Relaxed structures: Na2VNO6

In Na2VNO6, every V atom was replaced by Sb or Ta. Each began in the structure of Na2VNO6, and the atoms and the lattice relaxed within its symmetry.

Na2TaNO6 (R32), held on the lattice of Na2VNO6, relaxed in PBEsol (VASP):
{"group": "R32", "cell": {"a": 5.43, "c": 16.11}, "sites": [["N", "3b", 0, 0, 0.5], ["Na", "6c", 0, 0, 0.2527], ["O", "9d", 0, 0.3321, 0], ["O", "9e", 0, 0.7669, 0.5], ["Ta", "3a", 0, 0, 0]]}
